Pd3Si4 (C2/m)

This crystal was built from Ni3Si4 (C2/m) by replacing Ni by Pd.

How was it computed?
VASP relaxed the cell in r2SCAN, with PBE PAW potentials (Si, Pd), a 450 eV cutoff, Gaussian smearing of 0.1 eV. A copy was also relaxed with PBEsol (VASP) and the machine-learned potential SevenNet-l3i5.

Computing times, on virtual CPUs of a shared Intel Xeon server
Method | k-points | One run
r2SCAN (VASP) | 11×11×8 | 5.2 min on 16 CPUs
PBEsol (VASP) | 11×11×8 | 2.9 min on 4 CPUs
SevenNet-l3i5 | n/a | under 1 s on 1 CPU
One run is the wall time to compute the 7-atom cell from scratch, at fixed geometry with those k-points, plus any analysis of its bands, orbitals and charges, which differs between methods.

A machine-learned potential finds that this structure, once disturbed, distorts and gains at least 9 meV per atom. The density of states is a broadened average over interpolated bands, and can be 20% or more from the value at the Fermi level itself.

What does the calculation predict?
Method | Formation energy (eV/atom) | Volume per atom (Å³) | Bulk modulus (GPa) | Density of states at E_F (states/eV per atom)
r2SCAN | −0.285 | 15.76 | n/a | 0.32
PBEsol | −0.407 | 15.47 | n/a | 0.32
SevenNet-l3i5 | −0.353 | 16.19 | 129 | n/a

It has no band gap in r2SCAN, and the states at the Fermi level are mainly Pd d and Si p.

What is known of its stability?
At 0 K, SevenNet-l3i5 finds it unstable, with imaginary vibration in a supercell of 56 atoms (down to 54i cm⁻¹).

Where are the atoms?
The crystal is monoclinic (C2/m). Its primitive cell in JSON:
{"lattice_angstrom": [[5.5983, 2.0922, -1.8356], [5.5983, 2.0922, 1.8356], [1.3019, -4.8824, 0.0]], "species": ["Si", "Si", "Si", "Si", "Pd", "Pd", "Pd"], "fractional": [[0.1885, 0.1885, 0.839], [0.8115, 0.8115, 0.161], [0.4504, 0.4504, 0.6877], [0.5496, 0.5496, 0.3123], [0.0, 0.0, 0.0], [0.1942, 0.1942, 0.3359], [0.8058, 0.8058, 0.6641]]}